Relaxed structures: RuNi

Films of RuNi with (101) faces were cut to different thicknesses. Each has the bulk's composition, and bare surfaces. Indices refer to the conventional cell of the ordered crystal (P4/mmm). On the cubic axes of the simpler crystal in which Ru and Ni aren't told apart, (101) is of the type {111}. The in-plane lattice was held at the bulk's, and all atoms relaxed.

The (101) surface of RuNi (P4/mmm), 4.2 Å film, relaxed in PBE (Quantum ESPRESSO):
4
Lattice="4.4944 0 0 0 2.5947 0 0 0 15.1206" pbc="T T F"
Ni 2.968 0 6.514
Ru 0.717 1.297 6.583
Ru 3.788 1.297 8.538
Ni 1.536 0 8.606

The (101) surface of RuNi (P4/mmm), 6.4 Å film, relaxed in PBE (Quantum ESPRESSO):
6
Lattice="4.4944 0 0 0 2.5947 0 0 0 17.2413" pbc="T T F"
Ni 2.995 0 6.559
Ru 0.729 1.297 6.553
Ni 1.505 0 8.621
Ru 3.752 1.297 8.621
Ni 0.014 0 10.683
Ru 2.281 1.297 10.689

The (101) surface of RuNi (P4/mmm), 8.5 Å film, relaxed in PBE (Quantum ESPRESSO):
8
Lattice="4.4944 0 0 0 2.5947 0 0 0 19.3619" pbc="T T F"
Ni 2.98 0 6.494
Ru 0.748 1.297 6.565
Ru 3.814 1.297 8.526
Ni 1.59 0 8.691
Ni 4.419 0 10.671
Ru 2.195 1.297 10.836
Ru 0.766 1.297 12.797
Ni 3.029 0 12.868

The (101) surface of RuNi (P4/mmm), 10.6 Å film, relaxed in PBE (Quantum ESPRESSO):
10
Lattice="4.4944 0 0 0 2.5947 0 0 0 21.4826" pbc="T T F"
Ni 2.959 0 6.533
Ru 0.716 1.297 6.555
Ru 3.78 1.297 8.572
Ni 1.526 0 8.65
Ni 0.01 0 10.741
Ru 2.257 1.297 10.741
Ni 2.988 0 12.832
Ru 0.734 1.297 12.911
Ni 1.555 0 14.95
Ru 3.798 1.297 14.928
